Relaxed structures: AgCu4

In AgCu4, one Cu atom in 24 was replaced by Mn, Fe or Co. All runs used one cell of 30 atoms, in which the atoms and the lattice relaxed.

AgCu4 (C2/m), relaxed in r2SCAN:
{"group": "C2/m", "cell": {"a": 8.254, "b": 3.696, "c": 5.846, "beta": 134.83}, "sites": [["Ag", "2a", 0, 0, 0], ["Cu", "4i", 0.0943, 0.5, 0.4011], ["Cu", "4i", 0.1931, 0, 0.787]]}

AgCu4 (C2/m), relaxed in PBEsol:
{"group": "C2/m", "cell": {"a": 8.215, "b": 3.674, "c": 5.812, "beta": 134.83}, "sites": [["Ag", "2a", 0, 0, 0], ["Cu", "4i", 0.0947, 0.5, 0.4011], ["Cu", "4i", 0.1936, 0, 0.788]]}

Mn substituting for Cu in AgCu4 (C2/m), 1 in 24, spin-polarized, relaxed in r2SCAN:
30
Lattice="-2.944 2.939 5.5759 2.944 -2.939 5.5759 5.8467 5.8366 0" pbc="T T T"
Cu 0.536 1.794 1.866
Ag 2.936 2.945 1.88
Cu 5.309 4.04 1.867
Cu 2.38 1.123 3.711
Cu -1.152 2.35 3.706
Cu 4.717 2.371 3.724
Cu 6.985 3.437 3.718
Cu 1.125 3.473 3.696
Cu 3.471 4.733 3.732
Ag 5.857 5.822 3.718
Cu 1.817 -0.573 5.576
Cu 4.055 0.567 5.576
Cu 0.57 1.76 5.576
Cu 6.379 1.766 5.576
Ag 2.906 2.94 5.576
Ag 8.752 2.873 5.576
Cu 5.303 4.04 5.576
Mn -0.573 4.066 5.576
Cu 1.803 5.335 5.576
Cu 4.073 6.415 5.576
Cu 2.38 1.123 7.441
Cu -1.152 2.35 7.446
Cu 4.717 2.371 7.428
Cu 6.985 3.437 7.434
Cu 3.471 4.733 7.42
Ag 5.857 5.822 7.434
Cu 1.125 3.473 7.456
Cu 0.536 1.794 9.286
Ag 2.936 2.945 9.271
Cu 5.309 4.04 9.285

Mn substituting for Cu in AgCu4 (C2/m), 1 in 24, spin-polarized, relaxed in PBEsol:
30
Lattice="-2.921 2.9222 5.5213 2.921 -2.9222 5.5213 5.8209 5.8233 0" pbc="T T T"
Cu 0.549 1.784 1.844
Cu 5.276 4.037 1.845
Ag 2.92 2.931 1.86
Cu 2.365 1.123 3.68
Cu -1.141 2.348 3.676
Cu 4.695 2.364 3.686
Cu 6.951 3.445 3.682
Cu 1.121 3.466 3.669
Cu 3.461 4.713 3.694
Ag 5.828 5.814 3.681
Cu 1.799 -0.567 5.521
Cu 4.043 0.562 5.521
Cu 0.562 1.765 5.521
Cu 6.357 1.768 5.521
Ag 2.899 2.925 5.521
Ag 8.713 2.884 5.521
Mn -0.564 4.049 5.521
Cu 5.273 4.036 5.521
Cu 1.786 5.298 5.521
Cu 4.051 6.394 5.521
Cu 3.461 4.713 7.349
Cu 2.365 1.123 7.362
Cu -1.141 2.348 7.367
Cu 4.695 2.364 7.357
Cu 6.951 3.445 7.361
Cu 1.121 3.466 7.373
Ag 5.828 5.814 7.362
Cu 0.549 1.784 9.199
Ag 2.92 2.931 9.182
Cu 5.276 4.037 9.197

Fe substituting for Cu in AgCu4 (C2/m), 1 in 24, spin-polarized, relaxed in r2SCAN:
30
Lattice="-2.9327 2.9448 5.5404 2.9327 -2.9448 5.5404 5.8368 5.861 0" pbc="T T T"
Cu 0.553 1.799 1.845
Cu 5.292 4.058 1.848
Ag 2.92 2.949 1.872
Cu 2.375 1.124 3.696
Cu -1.135 2.372 3.689
Cu 4.716 2.38 3.697
Cu 1.113 3.491 3.693
Cu 6.975 3.468 3.695
Cu 3.463 4.746 3.706
Ag 5.843 5.852 3.693
Cu 1.806 -0.569 5.54
Cu 4.059 0.555 5.54
Cu 0.552 1.79 5.54
Cu 6.386 1.782 5.54
Ag 2.913 2.937 5.54
Fe -0.567 4.086 5.54
Cu 5.293 4.057 5.54
Cu 1.766 5.321 5.54
Cu 4.046 6.424 5.54
Ag 2.894 8.791 5.54
Cu 2.375 1.124 7.385
Cu -1.135 2.372 7.392
Cu 4.716 2.38 7.384
Cu 1.113 3.491 7.388
Cu 6.975 3.468 7.386
Cu 3.463 4.746 7.374
Ag 5.843 5.852 7.388
Cu 0.553 1.799 9.236
Ag 2.92 2.949 9.209
Cu 5.292 4.058 9.233

Fe substituting for Cu in AgCu4 (C2/m), 1 in 24, spin-polarized, relaxed in PBEsol:
30
Lattice="-2.9126 2.9223 5.4929 2.9126 -2.9223 5.4929 5.8216 5.841 0" pbc="T T T"
Cu 0.561 1.787 1.827
Ag 2.916 2.928 1.848
Cu 5.27 4.051 1.832
Ag 0.002 -0.001 3.663
Cu 2.363 1.125 3.667
Cu -1.131 2.368 3.666
Cu 4.699 2.368 3.665
Cu 1.118 3.476 3.666
Cu 6.948 3.471 3.661
Cu 3.462 4.719 3.671
Cu 1.79 -0.56 5.493
Cu 4.049 0.548 5.493
Cu 0.552 1.792 5.493
Cu 6.365 1.782 5.493
Ag 2.911 2.922 5.493
Ag 8.719 2.911 5.493
Fe -0.558 4.053 5.493
Cu 5.272 4.051 5.493
Cu 1.772 5.287 5.493
Cu 4.038 6.402 5.493
Ag 0.002 -0.001 7.323
Cu 2.363 1.125 7.319
Cu -1.131 2.368 7.32
Cu 4.699 2.368 7.321
Cu 1.118 3.476 7.32
Cu 6.948 3.471 7.324
Cu 3.462 4.719 7.315
Ag 2.916 2.928 9.138
Cu 0.561 1.787 9.159
Cu 5.27 4.051 9.153

Co substituting for Cu in AgCu4 (C2/m), 1 in 24, spin-polarized, relaxed in r2SCAN:
30
Lattice="-2.9292 2.9353 5.5393 2.9292 -2.9353 5.5393 5.842 5.8542 0" pbc="T T T"
Cu 0.553 1.795 1.844
Cu 5.294 4.055 1.849
Ag 2.923 2.935 1.861
Ag 0.002 -0.001 3.695
Cu 2.376 1.125 3.692
Cu -1.135 2.378 3.694
Cu 4.719 2.375 3.696
Cu 1.121 3.485 3.697
Cu 6.974 3.472 3.69
Cu 3.471 4.731 3.699
Cu 1.802 -0.558 5.539
Cu 4.06 0.545 5.539
Cu 0.551 1.797 5.539
Cu 6.39 1.784 5.539
Ag 2.919 2.927 5.539
Ag 8.758 2.911 5.539
Co -0.563 4.069 5.539
Cu 5.296 4.055 5.539
Cu 1.781 5.309 5.539
Cu 4.048 6.415 5.539
Ag 0.002 -0.001 7.384
Cu 2.376 1.125 7.387
Cu -1.135 2.378 7.384
Cu 4.719 2.375 7.382
Cu 1.121 3.485 7.381
Cu 6.974 3.472 7.388
Cu 3.471 4.731 7.379
Cu 0.553 1.795 9.235
Ag 2.923 2.935 9.218
Cu 5.294 4.055 9.23

Co substituting for Cu in AgCu4 (C2/m), 1 in 24, spin-polarized, relaxed in PBEsol:
30
Lattice="-2.9105 2.922 5.4664 2.9105 -2.922 5.4664 5.8261 5.8491 0" pbc="T T T"
Cu 0.568 1.787 1.814
Ag 2.911 2.925 1.834
Cu 5.269 4.056 1.821
Ag 0.001 0.004 3.645
Cu 4.703 2.368 3.645
Cu 6.951 3.486 3.642
Cu 3.467 4.72 3.649
Cu 2.363 1.126 3.651
Cu -1.122 2.378 3.653
Cu 1.118 3.486 3.656
Cu 1.787 -0.557 5.466
Cu 4.051 0.541 5.466
Cu 0.55 1.806 5.466
Cu 6.377 1.791 5.466
Ag 2.917 2.92 5.466
Ag 8.733 2.925 5.466
Co -0.555 4.053 5.466
Cu 5.273 4.056 5.466
Cu 1.766 5.279 5.466
Cu 4.034 6.404 5.466
Ag 0.001 0.004 7.288
Cu 2.363 1.126 7.282
Cu -1.122 2.378 7.28
Cu 4.703 2.368 7.288
Cu 1.118 3.486 7.277
Cu 6.951 3.486 7.291
Cu 3.467 4.72 7.284
Cu 0.568 1.787 9.119
Ag 2.911 2.925 9.099
Cu 5.269 4.056 9.112
